Relaxed structures: Cu6ZnGa

In Cu6ZnGa, every Cu atom was replaced by Mn, Ag or Au. Each began in the structure of Cu6ZnGa, and the atoms and the lattice relaxed within its symmetry.

Cu6ZnGa (P-6m2), relaxed in PBEsol (GPAW):
{"group": "P-6m2", "cell": {"a": 5.14, "c": 4.198}, "sites": [["Cu", "3j", 0.5016, 0.0032, 0], ["Cu", "3k", 0.3356, 0.1678, 0.5], ["Ga", "1d", "1/3", "2/3", 0.5], ["Zn", "1a", 0, 0, 0]]}

Cu6ZnGa (P-6m2), relaxed in SOGGA11 (VASP):
{"group": "P-6m2", "cell": {"a": 5.313, "c": 4.344}, "sites": [["Cu", "3j", 0.5013, 0.0026, 0], ["Cu", "3k", 0.3362, 0.1681, 0.5], ["Ga", "1d", "1/3", "2/3", 0.5], ["Zn", "1a", 0, 0, 0]]}

Ag6ZnGa (P-6m2), relaxed in PBEsol (GPAW):
{"group": "P-6m2", "cell": {"a": 5.675, "c": 4.627}, "sites": [["Ag", "3j", 0.0028, 0.5014, 0], ["Ag", "3k", 0.3297, 0.1648, 0.5], ["Ga", "1d", "1/3", "2/3", 0.5], ["Zn", "1a", 0, 0, 0]]}

Ag6ZnGa (P-6m2), relaxed in SOGGA11 (VASP):
{"group": "P-6m2", "cell": {"a": 5.877, "c": 4.787}, "sites": [["Ag", "3j", 0.0026, 0.5013, 0], ["Ag", "3k", 0.3294, 0.1647, 0.5], ["Ga", "1d", "1/3", "2/3", 0.5], ["Zn", "1a", 0, 0, 0]]}

Au6ZnGa (P-6m2), unstable to distortion according to a learned potential, relaxed in PBEsol (GPAW):
{"group": "P-6m2", "cell": {"a": 5.716, "c": 4.704}, "sites": [["Au", "3j", 0.0037, 0.5018, 0], ["Au", "3k", 0.3282, 0.1641, 0.5], ["Ga", "1d", "1/3", "2/3", 0.5], ["Zn", "1a", 0, 0, 0]]}

Au6ZnGa (P-6m2), unstable to distortion according to a learned potential, relaxed in SOGGA11 (VASP):
{"group": "P-6m2", "cell": {"a": 5.744, "c": 4.741}, "sites": [["Au", "3j", 0.0031, 0.5015, 0], ["Au", "3k", 0.329, 0.1645, 0.5], ["Ga", "1d", "1/3", "2/3", 0.5], ["Zn", "1a", 0, 0, 0]]}
